Crystal record: Cu10Au2In3Bi (Pmmm)

This crystal was derived from Pd5AuIn2 (I4/mmm) by replacing 25% of the In by Bi in an ordered pattern, then replacing Pd by Cu.

The geometry is from r2SCAN (VASP, 500 eV cutoff) under symmetry constraints. Values from the machine-learned potential MACE-MPA-0 follow a separate relaxation.

Computing times, on virtual CPUs of a shared Intel Xeon server
Method | k-points | One run
r2SCAN (VASP) | 5×5×4 | 3.2 min on 16 CPUs
MACE-MPA-0 | n/a | under 1 s on 1 CPU
One run is the wall time to compute the 16-atom cell from scratch, at fixed geometry with those k-points, plus any analysis of its bands, orbitals and charges, which differs between methods.

A machine-learned potential finds that this structure, once disturbed, distorts and gains at least 29 meV per atom. The density of states is a broadened average over interpolated bands, and can be 20% or more from the value at the Fermi level itself.

data_Cu10Au2In3Bi
_symmetry_space_group_name_H-M 'Pmmm'
_symmetry_Int_Tables_number 47
_cell_length_a 5.671
_cell_length_b 5.781
_cell_length_c 7.415
_cell_angle_alpha 90
_cell_angle_beta 90
_cell_angle_gamma 90
loop_
_atom_site_label
_atom_site_fract_x
_atom_site_fract_y
_atom_site_fract_z
Cu1 0 0 0
Cu2 0.5 0.5 0.5
Cu3 0.2463 0.2607 0.2564
Bi1 0.5 0 0
In1 0 0.5 0.5
In2 0 0.5 0
In3 0.5 0 0.5
Au1 0 0 0.5
Au2 0.5 0.5 0

Property | Method and value
Formation energy (eV/atom) | r2SCAN gives 0.076, MACE-MPA-0 gives 0.072
Volume per atom (Å³) | r2SCAN gives 15.20, MACE-MPA-0 gives 15.68
Bulk modulus (GPa) | MACE-MPA-0 gives 98
Density of states within 0.4 eV of E_F (states/eV per atom) | r2SCAN gives 0.28

It has no band gap in r2SCAN.

At 0 K, MACE-MPA-0 finds a vibration that is very soft or unstable. In r2SCAN it is unstable against its elements.